Relaxed structures from a DFT study of C on O's site in TiO2 (P42/mnm)

They can include metastable forms and reference structures, such as a clean host or a free molecule. Learned potentials proposed many of the starting structures, and made any amorphous part.

A periodic cell (CO127Ti64, charge -2), relaxed in r2SCAN:
192
Lattice="-9.1927 -9.1927 0 9.1927 -9.1927 0 0 -9.1927 11.8124" pbc="T T T"
O -1.374 -15.206 0.002
Ti -4.592 -13.786 0.001
Ti 0.019 -13.814 0.003
O -3.193 -12.387 0.002
O 1.405 -12.386 0.002
O -6.011 -10.569 0.002
O -1.391 -10.586 0.002
O 3.201 -10.588 0.002
Ti -4.616 -9.181 0.002
Ti 0.005 -9.189 0.001
Ti 4.596 -9.191 0.001
Ti -9.147 -9.15 0.002
C -7.801 -7.801 0.002
O -3.19 -7.79 0.002
O 1.402 -7.791 0.002
O 5.987 -7.787 0.002
O -5.961 -5.962 0.002
O -1.394 -5.993 0.002
O 3.202 -5.993 0.002
Ti -4.596 -4.598 0.002
Ti 0.003 -4.598 0.003
O -3.207 -3.208 0.002
O 1.407 -3.207 0.002
O -1.437 -1.438 0.003
Ti 2.285 -16.103 1.42
O -0.949 -17.511 1.518
Ti -2.287 -16.106 1.484
O -3.689 -14.684 1.476
O 0.915 -14.635 1.51
O -5.49 -12.884 1.476
O -0.902 -12.884 1.47
O 3.698 -12.883 1.487
Ti -6.914 -11.481 1.483
Ti -2.293 -11.489 1.482
Ti 2.303 -11.492 1.481
Ti 6.899 -11.487 1.468
O -8.316 -10.141 1.518
O -3.69 -10.096 1.472
O 0.906 -10.089 1.477
O 5.493 -10.088 1.481
O -5.441 -8.281 1.51
O -0.895 -8.289 1.478
O 3.697 -8.291 1.477
Ti -2.298 -6.892 1.48
Ti 2.303 -6.891 1.486
O -3.688 -5.496 1.487
O 0.903 -5.497 1.478
O -0.894 -3.701 1.481
Ti -4.591 -13.784 2.945
Ti 0.014 -18.37 2.956
O -3.209 -16.976 2.965
O 1.392 -16.993 2.997
O -1.396 -15.184 2.957
O 3.234 -15.153 3.04
Ti -0.003 -13.78 2.95
Ti 4.587 -13.799 2.962
O -7.783 -12.402 2.965
O -3.192 -12.386 2.955
O 1.4 -12.375 2.963
O 5.996 -12.389 2.967
O -5.99 -10.591 2.957
O -1.391 -10.586 2.953
O 3.201 -10.585 2.955
O 7.789 -10.598 2.966
Ti -4.588 -9.196 2.95
Ti 0.005 -9.189 2.958
Ti 4.599 -9.189 2.959
O -3.181 -7.794 2.963
O 1.402 -7.793 2.952
O -1.391 -5.993 2.955
O 3.204 -5.991 2.952
Ti 0.004 -4.595 2.961
O 0.9 -19.296 4.445
O -0.91 -17.486 4.445
O 3.705 -17.488 4.436
Ti -2.293 -16.082 4.434
Ti 2.31 -16.074 4.402
O -3.687 -14.682 4.426
O 0.898 -14.681 4.435
O 5.52 -14.676 4.449
O -5.488 -12.881 4.426
O -0.896 -12.877 4.442
O 3.71 -12.867 4.449
O 8.298 -12.89 4.432
Ti -6.889 -11.485 4.434
Ti -2.291 -11.484 4.446
Ti 2.309 -11.488 4.434
Ti 6.892 -11.493 4.415
O -3.683 -10.09 4.442
O 0.906 -10.09 4.428
O 5.497 -10.088 4.431
O -0.896 -8.289 4.428
O 3.698 -8.293 4.432
Ti -2.294 -6.885 4.434
O 0.902 -5.497 4.432
Ti 2.302 -6.894 4.452
Ti 0.007 -22.979 5.915
O -1.394 -19.78 5.909
O 3.201 -19.776 5.906
Ti -4.592 -18.38 5.915
Ti 0.007 -18.381 5.905
O -3.197 -16.98 5.909
O 1.398 -16.988 5.922
O 5.996 -16.979 5.907
O -5.984 -15.179 5.89
O -1.389 -15.185 5.906
O 3.208 -15.178 5.926
Ti -4.59 -13.784 5.898
Ti 0.007 -13.786 5.901
Ti 4.603 -13.784 5.917
O -7.786 -12.391 5.909
O -3.193 -12.387 5.899
O 1.407 -12.39 5.907
O 5.999 -12.387 5.917
O -1.393 -10.588 5.908
O 3.201 -10.584 5.912
Ti -4.592 -9.186 5.901
Ti 0.006 -9.188 5.91
O 1.399 -7.796 5.894
O -1.389 -5.994 5.912
O -0.897 -22.07 7.374
Ti -2.291 -20.677 7.372
Ti 2.309 -20.682 7.384
O -3.683 -19.283 7.374
O 0.906 -19.283 7.387
O -5.486 -17.488 7.38
O -0.897 -17.481 7.387
O 3.697 -17.484 7.384
Ti -6.882 -16.076 7.415
Ti -2.294 -16.078 7.384
Ti 2.299 -16.086 7.365
Ti 6.901 -16.084 7.384
O -8.294 -14.681 7.38
O -3.673 -14.676 7.368
O 0.902 -14.688 7.384
O 5.505 -14.683 7.39
O -5.482 -12.867 7.368
O -0.894 -12.89 7.385
O 3.704 -12.882 7.39
Ti -2.299 -11.495 7.403
Ti 2.304 -11.487 7.383
O -3.695 -10.088 7.384
O 0.9 -10.104 7.371
O -0.909 -8.295 7.371
O -7.799 -16.995 8.818
O -5.96 -15.153 8.777
O -3.196 -12.39 8.85
Ti -0.004 -22.974 8.865
O -3.193 -21.579 8.862
O 1.4 -21.568 8.854
O -1.391 -19.779 8.863
O 3.201 -19.778 8.862
Ti -4.587 -18.39 8.866
Ti 0.005 -18.382 8.857
Ti 4.599 -18.382 8.855
O -3.181 -16.987 8.854
O 1.401 -16.985 8.864
O 5.984 -16.977 8.852
O -1.39 -15.186 8.862
O 3.203 -15.184 8.864
O 7.796 -15.184 8.86
Ti -4.605 -13.8 8.854
Ti 0.004 -13.789 8.857
Ti 4.602 -13.787 8.869
O 1.41 -12.403 8.852
O -1.404 -10.599 8.851
O 3.202 -10.591 8.86
Ti 0.015 -9.181 8.862
O 0.914 -23.828 10.305
O -0.901 -22.077 10.345
O 3.698 -22.075 10.33
Ti -2.293 -20.683 10.336
Ti 2.303 -20.685 10.337
O -3.689 -19.288 10.346
O 0.905 -19.282 10.338
O 5.493 -19.28 10.335
O -5.441 -17.474 10.307
O -0.895 -17.482 10.338
O 3.697 -17.483 10.338
O 8.244 -17.511 10.298
Ti -2.298 -16.085 10.337
Ti 2.303 -16.084 10.332
Ti 6.907 -16.107 10.335
O -3.688 -14.689 10.33
O 0.903 -14.689 10.339
O 5.503 -14.684 10.34
O -0.893 -12.894 10.335
O 3.702 -12.884 10.34
Ti 2.281 -11.482 10.334
O 0.876 -10.143 10.298
Ti -6.907 -16.104 10.397
Ti -2.292 -11.488 10.35

A periodic cell (CO127Ti64), relaxed in r2SCAN:
192
Lattice="-9.1927 -9.1927 0 9.1927 -9.1927 0 0 -9.1927 11.8124" pbc="T T T"
Ti 0.043 -18.252 0.004
O -3.178 -12.415 0
O 1.397 -12.443 0.011
O -5.962 -10.61 0.008
O -1.38 -10.629 0
O 3.18 -10.6 -0.001
O 7.769 -10.551 0.002
Ti 0.002 -9.205 0.002
Ti 4.575 -9.192 0.012
O 1.386 -7.794 0.002
O 5.969 -7.804 0.001
O -1.398 -5.996 0.007
O 3.185 -5.995 0.003
Ti -0.001 -4.59 0.027
Ti 4.578 -4.593 0.002
O -3.173 -3.186 0.007
C 1.074 -16.476 0.2
O 0.813 -15.287 0.896
O -0.956 -17.476 1.529
Ti -2.308 -16.07 1.453
Ti 2.594 -16.106 1.48
O -3.722 -14.688 1.482
O -0.825 -12.971 1.483
O -5.506 -12.882 1.478
O 3.713 -12.874 1.464
Ti -6.917 -11.461 1.475
Ti -2.272 -11.53 1.475
Ti 2.297 -11.509 1.479
Ti 6.937 -11.429 1.467
O -3.656 -10.129 1.481
O 0.898 -10.108 1.477
O 5.48 -10.085 1.484
O -8.266 -10.046 1.47
O -5.451 -8.366 1.457
O -0.911 -8.309 1.474
O 3.677 -8.296 1.479
Ti -2.296 -6.896 1.479
Ti 2.29 -6.895 1.48
O -3.692 -5.497 1.502
O 0.9 -5.487 1.479
O -0.899 -3.685 1.481
O -1.398 -15.169 2.95
Ti -4.613 -13.781 2.947
O 1.397 -12.466 2.934
O -7.803 -12.376 2.95
O -3.204 -7.805 2.946
O 1.386 -7.796 2.95
O -1.397 -5.999 2.949
Ti 0.042 -18.32 2.953
O -3.227 -16.971 2.962
O 1.447 -16.986 2.98
O 3.153 -15.07 3.012
Ti 4.625 -13.736 2.963
O -3.173 -12.411 2.954
O 5.997 -12.362 2.954
O -5.985 -10.587 2.957
O -1.382 -10.624 2.953
O 3.176 -10.601 2.954
O 7.811 -10.577 2.962
Ti -4.576 -9.222 2.975
Ti -0.002 -9.201 2.952
Ti 4.588 -9.18 2.953
O 3.191 -5.995 2.952
Ti -0.001 -4.591 2.955
Ti -0.129 -13.699 3.123
O 0.898 -19.277 4.441
O -0.898 -17.463 4.431
O 3.713 -17.471 4.415
Ti -2.317 -16.09 4.421
Ti 2.274 -16.069 4.414
O -3.695 -14.68 4.429
O 0.855 -14.685 4.435
O 5.492 -14.682 4.427
O -5.498 -12.877 4.428
O 3.71 -12.854 4.447
O 8.284 -12.879 4.415
Ti -6.906 -11.48 4.429
Ti 2.294 -11.499 4.431
Ti 6.896 -11.469 4.412
Ti -2.349 -11.434 4.45
O -3.704 -10.094 4.439
O 0.891 -10.109 4.424
O 5.486 -10.084 4.426
O -0.91 -8.3 4.421
O 3.681 -8.297 4.431
Ti -2.307 -6.894 4.427
Ti 2.288 -6.894 4.433
O 0.896 -5.489 4.418
O -0.919 -12.874 4.484
O -1.408 -19.765 5.903
O 3.194 -19.767 5.898
Ti -0.006 -18.38 5.906
Ti 4.557 -18.353 5.932
O -3.206 -16.985 5.903
O 1.388 -16.968 5.913
O 5.98 -16.986 5.896
O -5.993 -15.18 5.891
O -1.401 -15.186 5.918
O 3.191 -15.175 5.926
Ti -4.598 -13.783 5.898
Ti 4.588 -13.785 5.913
Ti 9.173 -13.769 5.883
O -7.797 -12.385 5.898
O -3.196 -12.382 5.906
O 1.391 -12.405 5.909
O 5.991 -12.381 5.901
O -1.406 -10.585 5.904
O 3.182 -10.589 5.903
Ti 0.001 -9.188 5.905
Ti 4.59 -9.199 5.895
O 1.394 -7.793 5.897
O -1.408 -5.993 5.89
Ti 0.03 -13.836 6.011
O -0.907 -22.069 7.345
O -8.299 -14.687 7.339
Ti -2.301 -20.693 7.365
Ti 2.294 -20.684 7.378
O -3.708 -19.279 7.381
O 0.901 -19.274 7.379
O -5.499 -17.478 7.377
O -0.913 -17.486 7.392
O 3.676 -17.491 7.388
Ti -6.893 -16.062 7.384
Ti -2.305 -16.084 7.379
Ti 2.31 -16.094 7.379
Ti 6.883 -16.079 7.373
O -3.694 -14.681 7.378
O 0.904 -14.687 7.422
O 5.487 -14.678 7.38
O -5.49 -12.868 7.368
O -0.904 -12.892 7.395
O 3.679 -12.882 7.384
Ti -2.308 -11.485 7.402
Ti 2.284 -11.493 7.384
O -3.703 -10.081 7.38
O 0.895 -10.091 7.373
O -0.906 -8.287 7.374
Ti 0.02 -23.019 8.816
O 1.394 -21.57 8.84
Ti -4.617 -18.368 8.828
O -7.796 -16.97 8.826
O 5.953 -16.979 8.827
O 7.769 -15.184 8.836
O -5.999 -15.143 8.83
O 3.199 -10.588 8.848
O -3.204 -21.583 8.853
O -1.396 -19.794 8.857
O 3.193 -19.786 8.864
Ti -0.005 -18.387 8.858
Ti 4.602 -18.394 8.879
O -3.219 -16.978 8.868
O 1.388 -16.986 8.866
O -1.393 -15.191 8.861
O 3.185 -15.187 8.862
Ti -4.598 -13.784 8.854
Ti -0.023 -13.768 8.913
Ti 4.583 -13.785 8.867
O -3.2 -12.364 8.857
O 1.371 -12.36 8.881
O -1.371 -10.597 8.862
Ti 0.001 -9.17 8.856
O 0.907 -23.843 10.244
O -0.91 -22.1 10.288
O 3.704 -22.071 10.339
Ti -2.294 -20.693 10.315
Ti 2.299 -20.692 10.324
O -3.677 -19.296 10.313
O 0.896 -19.298 10.338
O 5.486 -19.279 10.338
O -0.909 -17.497 10.341
O 3.682 -17.488 10.338
O 8.23 -17.49 10.281
Ti -6.861 -16.128 10.342
Ti -2.296 -16.083 10.332
Ti 2.288 -16.091 10.334
Ti 6.868 -16.097 10.32
O -3.658 -14.659 10.315
O 0.894 -14.676 10.348
O 5.45 -14.691 10.322
O 3.685 -12.872 10.338
Ti 2.299 -11.46 10.339
O -5.529 -17.54 10.362
O -0.909 -12.885 10.354
Ti -2.291 -11.457 10.359
O 0.976 -9.969 10.374
Ti -0.032 -22.953 11.721
O -1.51 -24.343 11.766
Ti -4.514 -18.461 11.789
O -3.206 -16.993 11.807
O -5.857 -15.205 11.773
Ti -4.552 -13.766 11.807
O 1.379 -12.36 11.806

A periodic cell (CO127Ti64, charge +2), relaxed in r2SCAN:
192
Lattice="-9.1927 -9.1927 0 9.1927 -9.1927 0 0 -9.1927 11.8124" pbc="T T T"
O -1.395 -15.191 0.002
Ti -4.572 -13.794 0.033
O -5.94 -10.605 0.002
O -3.16 -7.804 -0.001
O 6.04 -7.82 0.006
O -6.053 -6.085 0.009
Ti 8.873 -9.179 0.168
O -5.522 -8.305 1.44
Ti -2.333 -16.028 1.497
O 0.917 -14.771 1.458
O -3.696 -14.675 1.479
O -5.499 -12.885 1.461
O -0.864 -12.908 1.468
O 3.703 -12.932 1.472
Ti -2.261 -11.504 1.473
Ti 2.322 -11.515 1.467
Ti 6.899 -11.531 1.489
Ti -6.913 -11.429 1.458
O -3.665 -10.09 1.48
O 0.924 -10.107 1.459
O 5.527 -10.108 1.466
O -8.302 -10.023 1.453
O -0.881 -8.303 1.459
O 3.719 -8.305 1.461
Ti -2.261 -6.895 1.473
Ti 2.316 -6.898 1.476
O -3.695 -5.521 1.465
O 0.934 -5.481 1.456
O -0.897 -3.713 1.466
O -0.907 -17.412 1.597
Ti 2.445 -15.992 1.657
Ti 0.015 -13.797 2.947
Ti 4.7 -13.761 2.937
O -7.791 -12.367 2.936
O -3.182 -12.396 2.938
O 1.425 -12.417 2.943
O -5.994 -10.577 2.941
O -1.372 -10.604 2.94
O 3.223 -10.611 2.94
O 7.825 -10.604 2.932
Ti -4.577 -9.197 2.94
Ti 0.014 -9.195 2.902
Ti 4.623 -9.203 2.939
O -3.193 -7.79 2.94
O 1.414 -7.799 2.926
O -1.378 -6.001 2.943
O 3.222 -5.993 2.934
Ti 0.031 -4.595 2.939
Ti 0.076 -18.382 3.032
O -3.198 -16.975 2.957
O 1.448 -16.989 2.967
O -1.4 -15.169 2.96
O 3.249 -15.176 3.017
Ti -4.618 -13.748 2.964
O 6.017 -12.398 2.958
O -0.877 -17.485 4.446
O 3.71 -17.493 4.434
Ti -2.289 -16.083 4.435
O -3.68 -14.675 4.415
O 0.925 -14.705 4.431
O 5.516 -14.683 4.431
O -5.481 -12.875 4.424
O -0.873 -12.899 4.417
O 3.717 -12.89 4.415
O 8.312 -12.888 4.415
Ti -6.874 -11.499 4.427
Ti -2.287 -11.506 4.414
Ti 2.332 -11.511 4.415
Ti 6.957 -11.459 4.446
O -3.683 -10.099 4.411
O 0.925 -10.109 4.391
O 5.529 -10.1 4.415
O -0.883 -8.307 4.405
O 3.714 -8.31 4.412
Ti -2.283 -6.904 4.421
Ti 2.329 -6.893 4.404
O 0.919 -5.497 4.41
O 0.925 -19.28 4.457
Ti 2.289 -16.128 4.541
Ti 0.06 -9.227 5.808
O -1.37 -19.793 5.914
Ti -4.576 -18.385 5.888
O -3.178 -16.987 5.902
O 1.409 -16.995 5.946
O -5.968 -15.187 5.851
O -1.37 -15.19 5.906
O 3.219 -15.192 5.92
Ti -4.566 -13.812 5.9
Ti 0.03 -13.796 5.899
Ti 4.59 -13.748 5.874
O -7.78 -12.387 5.893
O -3.171 -12.387 5.901
O 1.416 -12.385 5.902
O 6.013 -12.393 5.897
O -5.972 -10.6 5.905
O -1.369 -10.599 5.881
O 3.211 -10.595 5.9
Ti -4.58 -9.202 5.897
O -3.19 -7.791 5.892
O 1.413 -7.812 5.852
O -1.387 -5.998 5.894
Ti 0.021 -4.602 5.889
Ti -0.008 -18.391 5.951
Ti -6.885 -16.117 7.333
O -8.266 -14.681 7.349
Ti -2.251 -11.474 7.349
O -0.923 -8.293 7.311
O -0.885 -22.099 7.382
Ti -2.29 -20.715 7.397
Ti 2.323 -20.698 7.378
O -3.661 -19.298 7.365
O 0.921 -19.294 7.389
O -5.467 -17.505 7.362
O -0.881 -17.494 7.392
O 3.715 -17.494 7.383
Ti -2.273 -16.084 7.382
Ti 2.329 -16.077 7.441
Ti 6.865 -16.05 7.362
O -3.663 -14.689 7.362
O 0.938 -14.673 7.393
O 5.507 -14.683 7.368
O -5.476 -12.901 7.37
O -0.875 -12.885 7.375
O 3.7 -12.895 7.391
Ti 2.291 -11.456 7.378
O -3.659 -10.092 7.378
O 0.895 -10.071 7.38
O -7.825 -16.958 8.727
Ti -0.11 -9.081 8.714
Ti 0.025 -23.011 8.836
Ti -4.542 -18.398 8.833
Ti 4.609 -18.397 8.849
O -3.16 -16.994 8.847
O -5.933 -15.213 8.751
O 7.815 -15.206 8.841
Ti -4.558 -13.783 8.831
Ti 4.637 -13.806 8.818
O -3.181 -12.404 8.824
O 3.236 -10.594 8.846
O -3.179 -21.602 8.86
O 1.42 -21.607 8.854
O -1.372 -19.804 8.856
O 3.223 -19.805 8.858
Ti 0.021 -18.407 8.867
O 1.417 -16.989 8.869
O 6.016 -16.991 8.851
O -1.372 -15.187 8.856
O 3.234 -15.192 8.872
Ti 0.019 -13.772 8.856
O 1.379 -12.311 8.901
O -1.345 -10.596 8.881
Ti -6.767 -16.032 10.23
O 0.92 -23.954 10.338
O -0.868 -22.111 10.327
O 3.692 -22.134 10.32
Ti -2.25 -20.71 10.343
Ti 2.311 -20.711 10.33
O -3.658 -19.306 10.324
O 0.925 -19.3 10.332
O 5.519 -19.304 10.325
O -5.409 -17.472 10.318
O -0.877 -17.498 10.332
O 3.721 -17.494 10.334
O 8.314 -17.481 10.34
Ti -2.265 -16.086 10.329
Ti 6.873 -16.068 10.331
O -3.701 -14.721 10.327
O 0.939 -14.671 10.33
O 5.51 -14.692 10.333
O -0.91 -12.919 10.324
O 3.722 -12.9 10.327
Ti 2.454 -11.576 10.329
Ti -2.334 -11.537 10.304
Ti 2.317 -16.092 10.358
O 1.191 -9.716 10.455
C -7.822 -17.753 10.977
Ti 0.035 -23.03 11.799
O -3.177 -21.597 11.808
O 1.421 -21.613 11.805
O -1.368 -19.8 11.806
O 3.228 -19.814 11.802
Ti -4.522 -18.387 11.791
Ti 0.028 -18.399 11.793
Ti 4.607 -18.4 11.806
O 1.416 -16.99 11.806
O -1.374 -15.189 11.804
O 3.227 -15.19 11.806
Ti -4.591 -13.807 11.792
Ti 0.022 -13.778 11.795
O -3.22 -12.428 11.801
O 1.381 -12.319 11.773
O -1.405 -10.695 11.781

A periodic cell (CO127Ti64, charge +4), relaxed in r2SCAN:
192
Lattice="-9.1927 -9.1927 0 9.1927 -9.1927 0 0 -9.1927 11.8124" pbc="T T T"
O 3.092 -15.241 0.025
Ti 4.622 -13.753 0.009
O -3.221 -12.369 0.006
O 1.41 -12.443 0.017
O 5.995 -12.383 0.001
O -5.97 -10.604 0.001
O -1.394 -10.61 0.004
O 3.179 -10.603 0.005
O 7.76 -10.521 0.023
Ti -0.005 -9.197 0.016
Ti 4.544 -9.223 0.014
O -3.212 -7.793 0.008
O 1.389 -7.791 0.007
O 5.992 -7.792 0.022
O -1.41 -5.985 0.008
O 3.194 -5.985 0.008
Ti -0.009 -4.582 0.018
O 1.372 -3.155 0.005
O -1.112 -15.458 0.059
C -0.063 -16.243 0.656
O 0.683 -15.228 1.316
O -8.259 -9.955 1.426
O -0.768 -17.166 1.498
O -3.718 -14.652 1.467
O -0.883 -12.966 1.452
O -5.52 -12.87 1.486
O 3.705 -12.884 1.481
Ti -6.904 -11.46 1.474
Ti -2.308 -11.479 1.479
Ti 2.284 -11.517 1.509
Ti 6.895 -11.451 1.5
O -3.692 -10.086 1.487
O 0.893 -10.11 1.477
O 5.464 -10.104 1.489
O -5.526 -8.315 1.466
O -0.913 -8.302 1.481
O 3.685 -8.29 1.487
Ti -2.303 -6.893 1.474
Ti 2.286 -6.885 1.464
O -3.725 -5.505 1.481
O 0.896 -5.474 1.48
O -0.913 -3.672 1.475
Ti -2.572 -16.089 1.576
Ti 2.515 -16.042 1.641
O 1.383 -12.478 2.923
O -7.821 -12.339 2.943
O 7.81 -10.517 2.924
Ti -0.009 -9.199 2.946
O -3.216 -7.79 2.95
O 1.387 -7.792 2.946
O -1.409 -5.984 2.95
O 3.197 -5.987 2.943
Ti -0.007 -4.577 2.944
Ti 0.106 -18.385 3.043
O -3.222 -17.026 2.989
O 1.483 -17.015 2.998
O -1.502 -15.152 2.974
O 3.189 -15.12 3.001
Ti -4.634 -13.75 2.99
Ti 4.673 -13.716 2.967
O -3.203 -12.4 2.952
O 6.015 -12.36 2.963
O -6.003 -10.57 2.962
O -1.399 -10.617 2.953
O 3.162 -10.618 2.967
Ti -4.589 -9.203 2.986
Ti 4.517 -9.245 2.966
Ti -0.154 -13.776 3.063
O -0.877 -17.455 4.43
O 3.708 -17.468 4.447
O -3.727 -14.687 4.438
O 0.853 -14.717 4.421
O 5.495 -14.677 4.432
O -5.509 -12.874 4.438
O 3.701 -12.883 4.432
O 8.287 -12.856 4.422
Ti -6.875 -11.488 4.43
Ti -2.36 -11.476 4.428
O -3.708 -10.094 4.435
O 0.886 -10.123 4.421
O 5.483 -10.095 4.429
O -0.91 -8.304 4.421
O 3.677 -8.301 4.432
Ti -2.307 -6.899 4.405
Ti 2.295 -6.878 4.38
O 0.895 -5.475 4.416
O 0.9 -19.267 4.458
Ti -2.278 -16.076 4.498
Ti 2.249 -16.105 4.537
O -0.921 -12.896 4.454
Ti 2.254 -11.548 4.452
Ti 6.919 -11.435 4.455
O 1.387 -21.574 5.901
O -1.407 -19.757 5.921
O 3.187 -19.775 5.913
Ti 4.566 -18.367 5.937
O -3.212 -16.99 5.926
O -6.011 -15.185 5.899
O -1.41 -15.191 5.934
O 3.19 -15.173 5.932
Ti -4.588 -13.807 5.931
Ti 4.591 -13.773 5.903
Ti 9.176 -13.762 5.873
O -3.203 -12.385 5.913
O 1.391 -12.419 5.922
O 5.999 -12.369 5.897
O -1.405 -10.592 5.896
O 3.182 -10.613 5.895
Ti -0.008 -9.225 5.873
Ti 4.589 -9.208 5.901
O -3.197 -7.794 5.908
O 1.379 -7.797 5.868
O -1.402 -5.989 5.891
Ti -0.04 -18.366 5.975
O 1.39 -16.98 5.951
Ti 0.026 -13.822 5.984
Ti -6.94 -16.13 7.281
Ti 6.907 -16.07 7.329
O -0.913 -22.084 7.378
Ti -2.32 -20.695 7.403
Ti 2.266 -20.705 7.371
O -3.717 -19.28 7.401
O 0.89 -19.275 7.393
O -5.526 -17.491 7.373
O -0.915 -17.48 7.413
O 3.691 -17.485 7.402
Ti -2.331 -16.091 7.427
Ti 2.323 -16.077 7.448
O -8.308 -14.692 7.36
O -3.696 -14.672 7.396
O 0.9 -14.687 7.42
O 5.507 -14.683 7.382
O -5.499 -12.876 7.391
O -0.908 -12.894 7.387
O 3.704 -12.89 7.404
Ti -2.274 -11.458 7.367
Ti 2.312 -11.484 7.399
O -3.697 -10.09 7.393
O 0.908 -10.083 7.37
O -0.892 -8.286 7.37
Ti -0.008 -23.039 8.803
Ti -4.638 -18.358 8.844
O 5.98 -16.991 8.848
O -5.968 -15.155 8.788
Ti 4.633 -13.806 8.849
Ti 0.009 -9.145 8.81
O -3.204 -21.578 8.871
O 1.377 -21.58 8.864
O -1.401 -19.793 8.874
O 3.191 -19.792 8.868
Ti 0.001 -18.386 8.897
Ti 4.578 -18.417 8.877
O -3.232 -16.976 8.877
O 1.396 -16.983 8.879
O -7.789 -16.941 8.866
O -1.415 -15.179 8.879
O 3.219 -15.189 8.884
O 7.786 -15.205 8.867
Ti -0.023 -13.775 8.905
Ti -4.546 -13.707 8.867
O -3.192 -12.364 8.872
O 1.375 -12.359 8.879
O -1.371 -10.597 8.863
O 3.192 -10.585 8.865
Ti -6.78 -15.931 10.166
O 0.916 -23.876 10.313
O -0.95 -22.128 10.346
O 3.677 -22.094 10.345
Ti 2.3 -20.675 10.307
Ti -2.339 -20.63 10.34
O -3.708 -19.265 10.328
O 5.493 -19.281 10.345
O -0.913 -17.491 10.35
O 3.691 -17.489 10.346
O 8.247 -17.524 10.281
Ti 6.826 -16.163 10.267
O -3.727 -14.691 10.348
O 0.897 -14.672 10.349
O 3.688 -12.889 10.324
Ti -2.298 -11.466 10.327
Ti 2.302 -11.494 10.34
O 0.893 -19.297 10.353
O -5.559 -17.475 10.368
Ti -2.305 -16.082 10.358
Ti 2.295 -16.082 10.364
O 5.541 -14.677 10.38
O -0.912 -12.866 10.357
O 0.971 -9.982 10.378
Ti 0 -22.844 11.719
Ti -0.041 -9.244 11.741
Ti -4.634 -22.917 11.794
Ti -4.596 -18.394 11.8
